Relaxed structures: ZrTiN2

One point defect at a time was put into strained ZrTiN2: N vacancy (next to 4 Ti and 2 Zr); Zr-on-Ti antisite; Zr vacancy. The perfect cell has 32 atoms. Its lattice was held, and the atoms relaxed.

ZrTiN2 (P4/mmm), under +1.5% of biaxial strain in the (001) plane, relaxed in PBEsol (VASP):
{"group": "P4/mmm", "cell": {"a": 3.167, "c": 4.377}, "sites": [["N", "1b", 0, 0, 0.5], ["N", "1c", 0.5, 0.5, 0], ["Ti", "1d", 0.5, 0.5, 0.5], ["Zr", "1a", 0, 0, 0]]}

A neutral N vacancy (next to 4 Ti and 2 Zr) in ZrTiN2 (P4/mmm), under +1.5% of biaxial strain in the (001) plane, 32-atom cell, relaxed in PBEsol (VASP):
{"group": "I4/mmm", "cell": {"a": 8.957, "c": 8.754}, "sites": [["N", "2a", 0, 0, 0], ["N", "4c", 0, 0.5, 0], ["N", "8h", 0.2498, 0.2498, 0], ["N", "16n", 0, 0.249, 0.253], ["Ti", "8i", 0, 0.2486, 0], ["Ti", "8j", 0, 0.2698, 0.5], ["Zr", "4d", 0, 0.5, 0.25], ["Zr", "4e", 0, 0, 0.2456], ["Zr", "8f", 0.25, 0.25, 0.25]]}

A neutral Zr-on-Ti antisite in ZrTiN2 (P4/mmm), under +1.5% of biaxial strain in the (001) plane, 32-atom cell, relaxed in PBEsol (VASP):
{"group": "I4/mmm", "cell": {"a": 8.957, "c": 8.754}, "sites": [["N", "4d", 0, 0.5, 0.25], ["N", "4e", 0, 0, 0.2562], ["N", "8f", 0.25, 0.25, 0.25], ["N", "8i", 0, 0.2554, 0], ["N", "8j", 0, 0.2495, 0.5], ["Ti", "2b", 0, 0, 0.5], ["Ti", "4c", 0, 0.5, 0], ["Ti", "8h", 0.2462, 0.2462, 0.5], ["Zr", "2a", 0, 0, 0], ["Zr", "16n", 0, 0.2516, 0.2512]]}

A neutral Zr vacancy in ZrTiN2 (P4/mmm), under +1.5% of biaxial strain in the (001) plane, 32-atom cell, relaxed in PBEsol (VASP):
{"group": "I4/mmm", "cell": {"a": 8.957, "c": 8.754}, "sites": [["N", "4d", 0, 0.5, 0.25], ["N", "4e", 0, 0, 0.2461], ["N", "8f", 0.25, 0.25, 0.25], ["N", "8i", 0, 0.2541, 0], ["N", "8j", 0, 0.2505, 0.5], ["Ti", "16n", 0, 0.2366, 0.244], ["Zr", "2b", 0, 0, 0.5], ["Zr", "4c", 0, 0.5, 0], ["Zr", "8h", 0.2447, 0.2447, 0]]}
